Relaxed structures: Pt4Cu3Al

Biaxial strain was applied to Pt4Cu3Al in the (001) plane. Positive strain is tensile. The atoms and the rest of the lattice relaxed, so that the only stress is the imposed one.

Pt4Cu3Al (I4/mmm), relaxed in PBEsol (GPAW):
{"group": "I4/mmm", "cell": {"a": 3.95, "c": 13.827}, "sites": [["Al", "2b", 0, 0, 0.5], ["Cu", "2a", 0, 0, 0], ["Cu", "4e", 0, 0, 0.2491], ["Pt", "8g", 0, 0.5, 0.1239]]}

Pt4Cu3Al (I4/mmm), -2% biaxial strain in the (001) plane, relaxed in r2SCAN (VASP):
{"group": "I4/mmm", "cell": {"a": 3.904, "c": 14.186}, "sites": [["Al", "2b", 0, 0, 0.5], ["Cu", "2a", 0, 0, 0], ["Cu", "4e", 0, 0, 0.2491], ["Pt", "8g", 0, 0.5, 0.1232]]}

Pt4Cu3Al (I4/mmm), -2% biaxial strain in the (001) plane, relaxed in PBEsol (GPAW):
{"group": "I4/mmm", "cell": {"a": 3.871, "c": 14.264}, "sites": [["Al", "2b", 0, 0, 0.5], ["Cu", "2a", 0, 0, 0], ["Cu", "4e", 0, 0, 0.2493], ["Pt", "8g", 0, 0.5, 0.1239]]}

Pt4Cu3Al (I4/mmm), -1% biaxial strain in the (001) plane, relaxed in r2SCAN (VASP):
{"group": "I4/mmm", "cell": {"a": 3.943, "c": 13.968}, "sites": [["Al", "2b", 0, 0, 0.5], ["Cu", "2a", 0, 0, 0], ["Cu", "4e", 0, 0, 0.2491], ["Pt", "8g", 0, 0.5, 0.1232]]}

Pt4Cu3Al (I4/mmm), -1% biaxial strain in the (001) plane, relaxed in PBEsol (GPAW):
{"group": "I4/mmm", "cell": {"a": 3.911, "c": 14.048}, "sites": [["Al", "2b", 0, 0, 0.5], ["Cu", "2a", 0, 0, 0], ["Cu", "4e", 0, 0, 0.2492], ["Pt", "8g", 0, 0.5, 0.1239]]}

Pt4Cu3Al (I4/mmm), +1% biaxial strain in the (001) plane, relaxed in r2SCAN (VASP):
{"group": "I4/mmm", "cell": {"a": 4.023, "c": 13.494}, "sites": [["Al", "2b", 0, 0, 0.5], ["Cu", "2a", 0, 0, 0], ["Cu", "4e", 0, 0, 0.2486], ["Pt", "8g", 0, 0.5, 0.1231]]}

Pt4Cu3Al (I4/mmm), +1% biaxial strain in the (001) plane, relaxed in PBEsol (GPAW):
{"group": "I4/mmm", "cell": {"a": 3.99, "c": 13.58}, "sites": [["Al", "2b", 0, 0, 0.5], ["Cu", "2a", 0, 0, 0], ["Cu", "4e", 0, 0, 0.2489], ["Pt", "8g", 0, 0.5, 0.1238]]}

Pt4Cu3Al (I4/mmm), +2% biaxial strain in the (001) plane, relaxed in r2SCAN (VASP):
{"group": "I4/mmm", "cell": {"a": 4.063, "c": 13.255}, "sites": [["Al", "2b", 0, 0, 0.5], ["Cu", "2a", 0, 0, 0], ["Cu", "4e", 0, 0, 0.2486], ["Pt", "8g", 0, 0.5, 0.1231]]}

Pt4Cu3Al (I4/mmm), +2% biaxial strain in the (001) plane, relaxed in PBEsol (GPAW):
{"group": "I4/mmm", "cell": {"a": 4.029, "c": 13.349}, "sites": [["Al", "2b", 0, 0, 0.5], ["Cu", "2a", 0, 0, 0], ["Cu", "4e", 0, 0, 0.2488], ["Pt", "8g", 0, 0.5, 0.1238]]}

Pt4Cu3Al (I4/mmm), +2% biaxial strain in the (001) plane, other dimensions held, relaxed in r2SCAN (VASP):
{"group": "I4/mmm", "cell": {"a": 4.063, "c": 13.73}, "sites": [["Al", "2b", 0, 0, 0.5], ["Cu", "2a", 0, 0, 0], ["Cu", "4e", 0, 0, 0.2486], ["Pt", "8g", 0, 0.5, 0.1226]]}

Pt4Cu3Al (I4/mmm), +2% biaxial strain in the (001) plane, other dimensions held, relaxed in PBEsol (GPAW):
{"group": "I4/mmm", "cell": {"a": 4.029, "c": 13.828}, "sites": [["Al", "2b", 0, 0, 0.5], ["Cu", "2a", 0, 0, 0], ["Cu", "4e", 0, 0, 0.2488], ["Pt", "8g", 0, 0.5, 0.1235]]}
